Computed properties of Ba3SrTa2Se9 (P-3m1)

This crystal was built from Ba3SrTa2O9 (P-3m1) by replacing O by Se.

How was it computed?
Structure relaxed by r2SCAN in our DFT code. Also run on that structure: the hybrid HSE06 (VASP). Relaxed separately: PBEsol (our DFT code).

Computing times, on virtual CPUs of a shared AMD EPYC server
Method | k-points | One run
r2SCAN (our DFT code) | 4×4×3 | 88 s on 1 CPU
PBEsol (our DFT code) | 4×4×3 | 45 s on 1 CPU
r2SCAN+D3(BJ)-ATM (our DFT code) | 4×4×3 | 47 s on 1 CPU
TM (VASP) | 4×4×3 | not given
DD-r2SCANH (our DFT code) | 2×2×2 | 74 s on 2 CPUs
HSE06 (VASP) | 3×3×2 | not given
One run is the wall time to compute the 15-atom cell from scratch, at fixed geometry with those k-points, plus any analysis of its bands, orbitals and charges, which differs between methods. One run of DD-r2SCANH (our DFT code) leaves out the run for its permittivity. Semilocal runs correct the energies, forces and stresses of HSE06 (VASP) for a coarse k-mesh, and a single run's time leaves them out.

A machine-learned potential finds that this structure, once disturbed, distorts and gains at least 50 meV per atom. The HSE06 k-mesh is coarse, which can put its gap about 0.05 eV off.

Where are the atoms?
The crystal is trigonal (P-3m1). Its primitive cell in extended XYZ format, in Å:
15
Lattice="7.2885 0 0 -3.6442 6.312 0 0 0 10.2015" pbc="T T T"
Se 3.644 0 0
Se -1.822 3.156 0
Se 1.822 3.156 0
Se -1.82 5.259 7.219
Se 5.465 1.053 2.982
Se 0 2.106 7.219
Se 3.644 4.206 2.982
Se 1.82 5.259 7.219
Se 1.824 1.053 2.982
Sr 0 0 5.101
Ba 0 0 0
Ba 0 4.208 2.508
Ba 3.644 2.104 7.694
Ta 0 4.208 8.457
Ta 3.644 2.104 1.745

What does the calculation predict?
Property | r2SCAN | HSE06 | PBEsol
Band gap (eV) | 0.49 | 0.84 | 0.10
Formation energy (eV/atom) | −1.571 | n/a | −1.328
Volume per atom (Å³) | 31.29 | n/a | 30.28
Harmonic-mean electron mass (m_e) | 0.297 | 0.290 | n/a
Harmonic-mean hole mass (m_e) | 0.62 | 0.60 | n/a

In r2SCAN the gap is nearly direct; the valence edge is mainly Se p; the conduction edge is mainly Ta d.

What is known of its stability?
At 0 K, PBEsol finds it unstable, with imaginary vibration at the zone centre (down to 92i cm⁻¹).